Orthorhombic Ir3Ni5 from first principles

Ir3Ni5 was built from Ir3Co5 (Cmm2; itself made from Co by substitution) by replacing Co by Ni.

PBEsol: plane-wave DFT (GPAW), gave the structure
PET-OMat-S: machine-learned potential, relaxed for itself

Computing times, on virtual CPUs of a shared server
Method | k-points | One run
PBEsol (GPAW) | 9×9×7 | 4.4 min on 8 CPUs
PET-OMat-S | n/a | under 1 s on 1 CPU
One run is the wall time to compute the 8-atom cell from scratch, at fixed geometry with those k-points, plus any analysis of its bands, orbitals and charges, which differs between methods.

The density of states is a broadened average over interpolated bands, and can be 20% or more from the value at the Fermi level itself. The properties listed below are for a state with no moment on Ni.

data_Ir3Ni5
_symmetry_space_group_name_H-M 'Cmm2'
_symmetry_Int_Tables_number 35
_cell_length_a 5.191
_cell_length_b 7.243
_cell_length_c 5.067
_cell_angle_alpha 90
_cell_angle_beta 90
_cell_angle_gamma 90
loop_
_atom_site_label
_atom_site_fract_x
_atom_site_fract_y
_atom_site_fract_z
Ni1 0 0.5 0.2528
Ni2 0.25 0.25 0.504
Ni3 0 0 0.7434
Ni4 0 0.5 0.7472
Ir1 0.25 0.25 0.9967
Ir2 0 0 0.2553

Property | Method and value
Formation energy (eV/atom) | PBEsol gives 0.022, PET-OMat-S gives 0.009
Volume per atom (Å³) | PBEsol gives 11.91, PET-OMat-S gives 12.33
Bulk modulus (GPa) | PET-OMat-S gives 243
Density of states at E_F (states/eV per atom) | PBEsol gives 1.61

It has no band gap in PBEsol, and the states at the Fermi level are mainly Ni d and Ir d.

At 0 K, PET-OMat-S finds no imaginary vibration in a supercell of 64 atoms. In PBEsol it is unstable against its elements.